Crystal record: Ni3RhCu3Al (R3m)

Ni3RhCu3Al was modelled from Ru3IrCu3Al (R3m; itself made from Cu3Al by substitution) by replacing Ir by Rh, then replacing Ru by Ni.

How was it computed?
Structure relaxed by PBE in the program VASP. Relaxed separately: the machine-learned potential PET-OMat-S.

Computing times, on virtual CPUs of a shared server
Method | k-points | One run
PBE (VASP) | 10×10×10 | 2.7 min on 4 CPUs
PET-OMat-S | n/a | under 1 s on 1 CPU
One run is the wall time to compute the 8-atom cell from scratch, at fixed geometry with those k-points, plus any analysis of its bands, orbitals and charges, which differs between methods.

The density of states is a broadened average over interpolated bands, and can be 20% or more from the value at the Fermi level itself. The properties listed below are for a state with no moment on Ni.

What does the calculation predict?
Property | Method and value
Formation energy (eV/atom) | PBE gives −0.094, PET-OMat-S gives −0.095
Volume per atom (Å³) | PBE gives 12.06, PET-OMat-S gives 11.93
Density of states at E_F (states/eV per atom) | PBE gives 0.82

It has no band gap in PBE, and the states at the Fermi level are mainly Ni d and Rh d.

What is known of its stability?
At 0 K, PET-OMat-S finds almost no stiffness against one strain.

Where are the atoms?
{"space_group": "R3m (No. 160, hexagonal axes)", "abc_angstrom": [4.091, 4.091, 19.957], "angles": [90, 90, 120], "sites": [["Al", "3a", 0, 0, 0.9979], ["Cu", "3a", 0, 0, 0.6277], ["Cu", "3a", 0, 0, 0.7525], ["Cu", "3a", 0, 0, 0.1214], ["Ni", "3a", 0, 0, 0.2478], ["Ni", "3a", 0, 0, 0.878], ["Ni", "3a", 0, 0, 0.3734], ["Rh", "3a", 0, 0, 0.5013]]}